Relaxed structures: LaSe

One point defect at a time was put into LaSe: La vacancy; La interstitial. The perfect cell has 32 atoms. Its lattice was held, and the atoms relaxed.

A neutral La interstitial in LaSe (Fm-3m), 32-atom cell, relaxed in PBE (VASP):
{"group": "I-43m", "cell": {"a": 12.207}, "sites": [["La", "2a", 0, 0, 0], ["La", "8c", 0.1424, 0.1424, 0.8576], ["La", "24g", 0.1239, 0.3745, 0.6255], ["Se", "8c", 0.1334, 0.1334, 0.1334], ["Se", "24g", 0.119, 0.3758, 0.3758]]}
